Relaxed structures: Ti2AgAl3

Biaxial strain was applied to Ti2AgAl3 in the (010) plane. Positive strain is tensile. Indices refer to the conventional cell of the ordered crystal (Cmmm). On the tetragonal axes of the simpler crystal in which Ti and Ag aren't told apart, (010) is of the type {110}. The atoms and the rest of the lattice relaxed, so that the only stress is the imposed one.

Ti2AgAl3 (Cmmm), relaxed in TM (VASP):
{"group": "Cmmm", "cell": {"a": 3.944, "b": 12.369, "c": 3.9}, "sites": [["Ag", "2b", 0, 0.5, 0], ["Al", "2d", 0, 0, 0.5], ["Al", "4j", 0, 0.3303, 0.5], ["Ti", "4i", 0, 0.1658, 0]]}

Ti2AgAl3 (Cmmm), relaxed in HSE06 (our DFT code):
{"group": "Cmmm", "cell": {"a": 3.95, "b": 12.396, "c": 3.939}, "sites": [["Ag", "2b", 0, 0.5, 0], ["Al", "2d", 0, 0, 0.5], ["Al", "4j", 0, 0.3288, 0.5], ["Ti", "4i", 0, 0.1676, 0]]}

Ti2AgAl3 (Cmmm), relaxed in HSE12 (our DFT code):
{"group": "Cmmm", "cell": {"a": 3.943, "b": 12.369, "c": 3.942}, "sites": [["Ag", "2b", 0, 0.5, 0], ["Al", "2d", 0, 0, 0.5], ["Al", "4j", 0, 0.3285, 0.5], ["Ti", "4i", 0, 0.168, 0]]}

Ti2AgAl3 (Cmmm), -1.5% biaxial strain in the (010) plane, relaxed in r2SCAN (our DFT code):
{"group": "Cmmm", "cell": {"a": 3.894, "b": 12.552, "c": 3.863}, "sites": [["Ag", "2b", 0, 0.5, 0], ["Al", "2d", 0, 0, 0.5], ["Al", "4j", 0, 0.3299, 0.5], ["Ti", "4i", 0, 0.1662, 0]]}

Ti2AgAl3 (Cmmm), -1.5% biaxial strain in the (010) plane, relaxed in PBEsol (our DFT code):
{"group": "Cmmm", "cell": {"a": 3.876, "b": 12.525, "c": 3.83}, "sites": [["Ag", "2b", 0, 0.5, 0], ["Al", "2d", 0, 0, 0.5], ["Al", "4j", 0, 0.3304, 0.5], ["Ti", "4i", 0, 0.1664, 0]]}

Ti2AgAl3 (Cmmm), -1.5% biaxial strain in the (010) plane, relaxed in TM (VASP):
{"group": "Cmmm", "cell": {"a": 3.885, "b": 12.512, "c": 3.841}, "sites": [["Ag", "2b", 0, 0.5, 0], ["Al", "2d", 0, 0, 0.5], ["Al", "4j", 0, 0.3304, 0.5], ["Ti", "4i", 0, 0.1661, 0]]}

Ti2AgAl3 (Cmmm), -1.5% biaxial strain in the (010) plane, relaxed in HSE06 (our DFT code):
{"group": "Cmmm", "cell": {"a": 3.891, "b": 12.531, "c": 3.879}, "sites": [["Ag", "2b", 0, 0.5, 0], ["Al", "2d", 0, 0, 0.5], ["Al", "4j", 0, 0.3289, 0.5], ["Ti", "4i", 0, 0.1678, 0]]}

Ti2AgAl3 (Cmmm), -0.75% biaxial strain in the (010) plane, relaxed in r2SCAN (our DFT code):
{"group": "Cmmm", "cell": {"a": 3.924, "b": 12.482, "c": 3.892}, "sites": [["Ag", "2b", 0, 0.5, 0], ["Al", "2d", 0, 0, 0.5], ["Al", "4j", 0, 0.3298, 0.5], ["Ti", "4i", 0, 0.1661, 0]]}

Ti2AgAl3 (Cmmm), -0.75% biaxial strain in the (010) plane, relaxed in PBEsol (our DFT code):
{"group": "Cmmm", "cell": {"a": 3.906, "b": 12.453, "c": 3.859}, "sites": [["Ag", "2b", 0, 0.5, 0], ["Al", "2d", 0, 0, 0.5], ["Al", "4j", 0, 0.3303, 0.5], ["Ti", "4i", 0, 0.1663, 0]]}

Ti2AgAl3 (Cmmm), -0.75% biaxial strain in the (010) plane, relaxed in TM (VASP):
{"group": "Cmmm", "cell": {"a": 3.914, "b": 12.439, "c": 3.87}, "sites": [["Ag", "2b", 0, 0.5, 0], ["Al", "2d", 0, 0, 0.5], ["Al", "4j", 0, 0.3304, 0.5], ["Ti", "4i", 0, 0.1659, 0]]}

Ti2AgAl3 (Cmmm), -0.75% biaxial strain in the (010) plane, relaxed in HSE06 (our DFT code):
{"group": "Cmmm", "cell": {"a": 3.921, "b": 12.464, "c": 3.908}, "sites": [["Ag", "2b", 0, 0.5, 0], ["Al", "2d", 0, 0, 0.5], ["Al", "4j", 0, 0.3288, 0.5], ["Ti", "4i", 0, 0.1677, 0]]}

Ti2AgAl3 (Cmmm), +0.75% biaxial strain in the (010) plane, relaxed in r2SCAN (our DFT code):
{"group": "Cmmm", "cell": {"a": 3.983, "b": 12.341, "c": 3.951}, "sites": [["Ag", "2b", 0, 0.5, 0], ["Al", "2d", 0, 0, 0.5], ["Al", "4j", 0, 0.3297, 0.5], ["Ti", "4i", 0, 0.1658, 0]]}

Ti2AgAl3 (Cmmm), +0.75% biaxial strain in the (010) plane, relaxed in PBEsol (our DFT code):
{"group": "Cmmm", "cell": {"a": 3.965, "b": 12.309, "c": 3.918}, "sites": [["Ag", "2b", 0, 0.5, 0], ["Al", "2d", 0, 0, 0.5], ["Al", "4j", 0, 0.3302, 0.5], ["Ti", "4i", 0, 0.1659, 0]]}

Ti2AgAl3 (Cmmm), +0.75% biaxial strain in the (010) plane, relaxed in TM (VASP):
{"group": "Cmmm", "cell": {"a": 3.974, "b": 12.297, "c": 3.929}, "sites": [["Ag", "2b", 0, 0.5, 0], ["Al", "2d", 0, 0, 0.5], ["Al", "4j", 0, 0.3303, 0.5], ["Ti", "4i", 0, 0.1656, 0]]}

Ti2AgAl3 (Cmmm), +0.75% biaxial strain in the (010) plane, relaxed in HSE06 (our DFT code):
{"group": "Cmmm", "cell": {"a": 3.98, "b": 12.329, "c": 3.968}, "sites": [["Ag", "2b", 0, 0.5, 0], ["Al", "2d", 0, 0, 0.5], ["Al", "4j", 0, 0.3287, 0.5], ["Ti", "4i", 0, 0.1675, 0]]}

Ti2AgAl3 (Cmmm), +1.5% biaxial strain in the (010) plane, relaxed in r2SCAN (our DFT code):
{"group": "Cmmm", "cell": {"a": 4.013, "b": 12.268, "c": 3.98}, "sites": [["Ag", "2b", 0, 0.5, 0], ["Al", "2d", 0, 0, 0.5], ["Al", "4j", 0, 0.3296, 0.5], ["Ti", "4i", 0, 0.1657, 0]]}

Ti2AgAl3 (Cmmm), +1.5% biaxial strain in the (010) plane, relaxed in PBEsol (our DFT code):
{"group": "Cmmm", "cell": {"a": 3.994, "b": 12.235, "c": 3.947}, "sites": [["Ag", "2b", 0, 0.5, 0], ["Al", "2d", 0, 0, 0.5], ["Al", "4j", 0, 0.3302, 0.5], ["Ti", "4i", 0, 0.1658, 0]]}

Ti2AgAl3 (Cmmm), +1.5% biaxial strain in the (010) plane, relaxed in TM (VASP):
{"group": "Cmmm", "cell": {"a": 4.003, "b": 12.222, "c": 3.958}, "sites": [["Ag", "2b", 0, 0.5, 0], ["Al", "2d", 0, 0, 0.5], ["Al", "4j", 0, 0.3302, 0.5], ["Ti", "4i", 0, 0.1654, 0]]}

Ti2AgAl3 (Cmmm), +1.5% biaxial strain in the (010) plane, relaxed in HSE06 (our DFT code):
{"group": "Cmmm", "cell": {"a": 4.01, "b": 12.26, "c": 3.997}, "sites": [["Ag", "2b", 0, 0.5, 0], ["Al", "2d", 0, 0, 0.5], ["Al", "4j", 0, 0.3287, 0.5], ["Ti", "4i", 0, 0.1675, 0]]}

Ti2AgAl3 (Cmmm), +1.5% biaxial strain in the (010) plane, relaxed in HSE12 (our DFT code):
{"group": "Cmmm", "cell": {"a": 4.003, "b": 12.235, "c": 4.001}, "sites": [["Ag", "2b", 0, 0.5, 0], ["Al", "2d", 0, 0, 0.5], ["Al", "4j", 0, 0.3284, 0.5], ["Ti", "4i", 0, 0.1678, 0]]}

Ti2AgAl3 (Cmmm), +1.5% biaxial strain in the (010) plane, other dimensions held, relaxed in r2SCAN (our DFT code):
{"group": "Cmmm", "cell": {"a": 4.013, "b": 12.412, "c": 3.98}, "sites": [["Ag", "2b", 0, 0.5, 0], ["Al", "2d", 0, 0, 0.5], ["Al", "4j", 0, 0.3295, 0.5], ["Ti", "4i", 0, 0.1658, 0]]}

Ti2AgAl3 (Cmmm), +1.5% biaxial strain in the (010) plane, other dimensions held, relaxed in PBEsol (our DFT code):
{"group": "Cmmm", "cell": {"a": 3.994, "b": 12.381, "c": 3.947}, "sites": [["Ag", "2b", 0, 0.5, 0], ["Al", "2d", 0, 0, 0.5], ["Al", "4j", 0, 0.33, 0.5], ["Ti", "4i", 0, 0.1659, 0]]}

Ti2AgAl3 (Cmmm), +1.5% biaxial strain in the (010) plane, other dimensions held, relaxed in TM (VASP):
{"group": "Cmmm", "cell": {"a": 4.003, "b": 12.367, "c": 3.958}, "sites": [["Ag", "2b", 0, 0.5, 0], ["Al", "2d", 0, 0, 0.5], ["Al", "4j", 0, 0.3301, 0.5], ["Ti", "4i", 0, 0.1656, 0]]}

Ti2AgAl3 (Cmmm), +1.5% biaxial strain in the (010) plane, other dimensions held, relaxed in HSE06 (our DFT code):
{"group": "Cmmm", "cell": {"a": 4.01, "b": 12.397, "c": 3.997}, "sites": [["Ag", "2b", 0, 0.5, 0], ["Al", "2d", 0, 0, 0.5], ["Al", "4j", 0, 0.3284, 0.5], ["Ti", "4i", 0, 0.1677, 0]]}
